Relaxed structures: HfN

Superlattices of HfN and TiN were built with (001) interfaces. Each has n planes of Hf and then n of Ti, and n was varied. Each stands free: its atoms and lattice relaxed, so the two kinds of layer share one in-plane lattice. The two pure crystals are given unstrained, in the same structure.

HfTiN2 (P4/mmm), 1 + 1 superlattice, relaxed in PBEsol (our DFT code):
{"group": "P4/mmm", "cell": {"a": 3.095, "c": 4.375}, "sites": [["Hf", "1d", 0.5, 0.5, 0.5], ["N", "1b", 0, 0, 0.5], ["N", "1c", 0.5, 0.5, 0], ["Ti", "1a", 0, 0, 0]]}

HfTiN2 (P4/mmm), 1 + 1 superlattice, relaxed in PBE (VASP):
{"group": "P4/mmm", "cell": {"a": 3.123, "c": 4.414}, "sites": [["Hf", "1d", 0.5, 0.5, 0.5], ["N", "1b", 0, 0, 0.5], ["N", "1c", 0.5, 0.5, 0], ["Ti", "1a", 0, 0, 0]]}

HfTiN2 (P4/mmm), 1 + 1 superlattice, relaxed in r2SCAN (our DFT code):
{"group": "P4/mmm", "cell": {"a": 3.114, "c": 4.4}, "sites": [["Hf", "1d", 0.5, 0.5, 0.5], ["N", "1b", 0, 0, 0.5], ["N", "1c", 0.5, 0.5, 0], ["Ti", "1a", 0, 0, 0]]}

HfTiN2 (P4/nmm), 2 + 2 superlattice, relaxed in PBEsol (our DFT code):
{"group": "P4/nmm", "origin": 2, "cell": {"a": 3.099, "c": 8.734}, "sites": [["Hf", "2c", 0.25, 0.25, 0.6354], ["N", "2c", 0.25, 0.25, 0.3706], ["N", "2c", 0.25, 0.25, 0.8811], ["Ti", "2c", 0.25, 0.25, 0.1145]]}

HfTiN2 (P4/nmm), 2 + 2 superlattice, relaxed in PBE (VASP):
{"group": "P4/nmm", "origin": 2, "cell": {"a": 3.126, "c": 8.825}, "sites": [["Hf", "2c", 0.25, 0.25, 0.6364], ["N", "2c", 0.25, 0.25, 0.3719], ["N", "2c", 0.25, 0.25, 0.8801], ["Ti", "2c", 0.25, 0.25, 0.1134]]}
